Relaxed structures: NaLiSe

In NaLiSe, every Na atom was replaced by Rb or Cs. Each began in the structure of NaLiSe, and the atoms and the lattice relaxed within its symmetry.

NaLiSe (P4/nmm), relaxed in r2SCAN (VASP):
{"group": "P4/nmm", "origin": 2, "cell": {"a": 4.189, "c": 6.792}, "sites": [["Li", "2a", 0.25, 0.75, 0], ["Na", "2c", 0.25, 0.25, 0.6502], ["Se", "2c", 0.25, 0.25, 0.2207]]}

CsLiSe (P4/nmm), relaxed in r2SCAN (VASP):
{"group": "P4/nmm", "origin": 2, "cell": {"a": 4.68, "c": 7.972}, "sites": [["Cs", "2c", 0.25, 0.25, 0.6578], ["Li", "2a", 0.25, 0.75, 0], ["Se", "2c", 0.25, 0.25, 0.1654]]}

CsLiSe (P4/nmm), relaxed in PBEsol (Quantum ESPRESSO):
{"group": "P4/nmm", "origin": 2, "cell": {"a": 4.622, "c": 7.828}, "sites": [["Cs", "2c", 0.25, 0.25, 0.6587], ["Li", "2a", 0.25, 0.75, 0], ["Se", "2c", 0.25, 0.25, 0.1683]]}
